Crystal record: Mg3CuS4 (P-6m2)

This crystal was modelled from Mg3ZnO4 (P-6m2; itself made from MgO by substitution) by replacing O by S, then replacing Zn by Cu.

PBEsol: plane-wave DFT (VASP), gave the structure
SevenNet-l3i5: machine-learned potential, relaxed for itself
r2SCAN: meta-GGA DFT (VASP), at the PBEsol geometry
PBE: plane-wave DFT (Quantum ESPRESSO), at the PBEsol geometry

Computing times, on virtual CPUs of a shared server
Method | k-points | One run
PBEsol (VASP) | 10×10×4 | not given
PBE (Quantum ESPRESSO) | 10×10×4 | 3.5 min on 8 CPUs
r2SCAN (VASP) | 10×10×4 | not given
SevenNet-l3i5 | n/a | under 1 s on 1 CPU
One run is the wall time to compute the 8-atom cell from scratch, at fixed geometry with those k-points, plus any analysis of its bands, orbitals and charges, which differs between methods.

The density of states is a broadened average over interpolated bands, and can be 20% or more from the value at the Fermi level itself. The formation energy's elemental references include the S8 molecule. The spins were started parallel, and another order may lie lower.

The crystal is hexagonal (P-6m2). Its primitive cell in extended XYZ format, in Å:
8
Lattice="4.2325 0 0 -2.1162 3.6654 0 0 0 10.2642" pbc="T T T"
S 2.116 1.222 7.593
S 0 2.444 0
S 2.116 1.222 2.671
S 0 2.444 5.132
Mg 2.116 1.222 0
Mg 0 2.444 7.616
Mg 0 2.444 2.648
Cu 2.116 1.222 5.132

Property | Method and value
Formation energy (eV/atom) | PBEsol gives −1.023, SevenNet-l3i5 gives −1.007
Spin moment per atom (μB) | PBEsol gives 0.12, r2SCAN gives 0.13, PBE gives 0.00
Volume per atom (Å³) | PBEsol gives 19.90, SevenNet-l3i5 gives 20.26
Bulk modulus (GPa) | SevenNet-l3i5 gives 61
Density of states at E_F (states/eV per atom) | PBEsol gives 0.36, r2SCAN gives 0.14, PBE gives 0.66

It has no band gap in PBEsol, and the states at the Fermi level are mainly Cu d and S p. In Quantum ESPRESSO, PBEsol converged to another spin state.

At 0 K, SevenNet-l3i5 finds no imaginary vibration in a supercell of 32 atoms.